Relaxed structures: Ti

Films of Ti with (0001) faces were cut to different thicknesses. Each has the bulk's composition, and bare surfaces. The in-plane lattice was held at the bulk's, and all atoms relaxed.

Ti (P6/mmm), relaxed in PBEsol (CP2K):
{"group": "P6/mmm", "cell": {"a": 4.532, "c": 2.803}, "sites": [["Ti", "1a", 0, 0, 0], ["Ti", "2d", "1/3", "2/3", 0.5]]}

The (0001) surface of Ti (P6/mmm), 4.7 Å film, relaxed in PBE (VASP):
5
Lattice="4.5719 0 0 -2.286 3.9594 0 0 0 15.8289" pbc="T T F"
Ti 2.286 1.32 6.655
Ti 0 2.64 6.655
Ti 0 0 7.914
Ti 2.286 1.32 9.174
Ti 0 2.64 9.174

The (0001) surface of Ti (P6/mmm), 4.7 Å film, relaxed in PBEsol (CP2K):
5
Lattice="4.5319 0 0 -2.266 3.9248 0 0 0 15.8289" pbc="T T F"
Ti 2.266 1.308 6.664
Ti 0 2.617 6.664
Ti 0 0 7.914
Ti 2.266 1.308 9.165
Ti 0 2.617 9.165

The (0001) surface of Ti (P6/mmm), 7.5 Å film, relaxed in PBE (VASP):
8
Lattice="4.5719 0 0 -2.286 3.9594 0 0 0 18.6578" pbc="T T F"
Ti 2.286 1.32 6.659
Ti 0 2.64 6.659
Ti 0 0 7.87
Ti 2.286 1.32 9.329
Ti 0 2.64 9.329
Ti 0 0 10.788
Ti 2.286 1.32 11.998
Ti 0 2.64 11.998

The (0001) surface of Ti (P6/mmm), 7.5 Å film, relaxed in PBEsol (CP2K):
8
Lattice="4.5319 0 0 -2.266 3.9248 0 0 0 18.6578" pbc="T T F"
Ti 2.266 1.308 6.684
Ti 0 2.617 6.684
Ti 0 0 7.883
Ti 2.266 1.308 9.329
Ti 0 2.617 9.329
Ti 0 0 10.775
Ti 2.266 1.308 11.973
Ti 0 2.617 11.973

The (0001) surface of Ti (P6/mmm), 10.4 Å film, relaxed in PBE (VASP):
11
Lattice="4.5719 0 0 -2.286 3.9594 0 0 0 21.4868" pbc="T T F"
Ti 2.286 1.32 6.654
Ti 0 2.64 6.654
Ti 0 0 7.859
Ti 2.286 1.32 9.356
Ti 0 2.64 9.356
Ti 0 0 10.743
Ti 2.286 1.32 12.131
Ti 0 2.64 12.131
Ti 0 0 13.628
Ti 2.286 1.32 14.833
Ti 0 2.64 14.833

The (0001) surface of Ti (P6/mmm), 10.4 Å film, relaxed in PBEsol (CP2K):
11
Lattice="4.5319 0 0 -2.266 3.9248 0 0 0 21.4868" pbc="T T F"
Ti 2.266 1.308 6.695
Ti 0 2.617 6.695
Ti 0 0 7.888
Ti 2.266 1.308 9.373
Ti 0 2.617 9.373
Ti 0 0 10.743
Ti 2.266 1.308 12.114
Ti 0 2.617 12.114
Ti 0 0 13.598
Ti 2.266 1.308 14.792
Ti 0 2.617 14.792

The (0001) surface of Ti (P6/mmm), 13.2 Å film, relaxed in PBE (VASP):
14
Lattice="4.5719 0 0 -2.286 3.9594 0 0 0 24.3157" pbc="T T F"
Ti 2.286 1.32 6.652
Ti 0 2.64 6.652
Ti 0 0 7.854
Ti 2.286 1.32 9.351
Ti 0 2.64 9.351
Ti 0 0 10.737
Ti 2.286 1.32 12.158
Ti 0 2.64 12.158
Ti 0 0 13.579
Ti 2.286 1.32 14.965
Ti 0 2.64 14.965
Ti 0 0 16.461
Ti 2.286 1.32 17.664
Ti 0 2.64 17.664

The (0001) surface of Ti (P6/mmm), 13.2 Å film, relaxed in PBEsol (CP2K):
14
Lattice="4.5319 0 0 -2.266 3.9248 0 0 0 24.3157" pbc="T T F"
Ti 2.266 1.308 6.707
Ti 0 2.617 6.707
Ti 0 0 7.897
Ti 2.266 1.308 9.383
Ti 0 2.617 9.383
Ti 0 0 10.75
Ti 2.266 1.308 12.158
Ti 0 2.617 12.158
Ti 0 0 13.565
Ti 2.266 1.308 14.933
Ti 0 2.617 14.933
Ti 0 0 16.419
Ti 2.266 1.308 17.609
Ti 0 2.617 17.609
